Trigonal MgYPt2Al2 from first principles

MgYPt2Al2 was derived from MgLaPt2Al2 (P-3m1) by replacing La by Y.

The geometry is from r2SCAN (our DFT code, 500 eV cutoff) under symmetry constraints. Values from PBEsol (our DFT code) follow a separate relaxation.

Computing times, on virtual CPUs of a shared AMD EPYC server
Method | k-points | One run
r2SCAN (our DFT code) | 9×9×5 | 24 s on 1 CPU
PBEsol (our DFT code) | 9×9×5 | 25 s on 1 CPU
r2SCAN+rVV10 (VASP) | 9×9×5 | not given
mBEEF (VASP) | 9×9×5 | not given
HSE06 (our DFT code) | 7×7×4 | 44 s on 2 CPUs
HSE12s+SOC (our DFT code) | 7×7×4 | 1.9 min on 8 CPUs
One run is the wall time to compute the 6-atom cell from scratch, at fixed geometry with those k-points, plus any analysis of its bands, orbitals and charges, which differs between methods.

The plasma energy is the unscreened one, from the bands' slopes on the Fermi surface, which was sampled on a fine grid of its own, and not on the k-mesh. It is not the plasmon's energy, which is shifted by transitions between bands. Among metals that have been measured, Drude fits to optical data mostly come within 10% of such values for simple and noble metals. They are up to about 40% lower for transition metals and their compounds, and lower still for strongly correlated ones. The mean over directions is a root mean square. Spin-orbit coupling can matter with Pt: in tests on metals with 5d elements, it lowered the plasma energy by 5% typically and 17% at most. The product ρλ of resistivity and mean free path follows from the Fermi surface alone, which was sampled on a fine grid of its own, and not on the k-mesh. It assumes one mean free path λ for all electrons, and gives neither ρ nor λ by itself. The smaller it is, the less resistivity a thin film's or wire's surfaces add. As a guide to real films it is rough: among metals that have been measured, fits to resistivity against thickness match it for some, and are larger for most, at times tenfold. The mean over directions is a harmonic one. Spin-orbit coupling can matter with Pt: in tests on W and Pt, it raised ρλ by 10 to 25%.

{"space_group": "P-3m1 (No. 164)", "abc_angstrom": [4.391, 4.391, 6.54], "angles": [90, 90, 120], "sites": [["Mg", "1b", 0, 0, 0.5], ["Al", "2d", 0.6667, 0.3333, 0.3094], ["Y", "1a", 0, 0, 0], ["Pt", "2d", 0.3333, 0.6667, 0.2817]]}

Property | Method and value
Formation energy (eV/atom) | r2SCAN gives −1.053, PBEsol gives −0.959
Volume per atom (Å³) | r2SCAN gives 18.20, PBEsol gives 17.83
Drude plasma energy (mean over directions), in eV | r2SCAN gives 5.84, PBEsol gives 5.69
Resistivity times mean free path, ρλ (mean over directions), in 10⁻¹⁶ Ω m² | r2SCAN gives 11.0, PBEsol gives 11.0

It has no band gap in r2SCAN. It has none in HSE06 or HSE12s+SOC either.

At 0 K, PBEsol finds an imaginary vibration in a supercell of 192 atoms, which may only come from too few k-points, though PBEsol in the program VASP finds no imaginary vibration at the zone centre.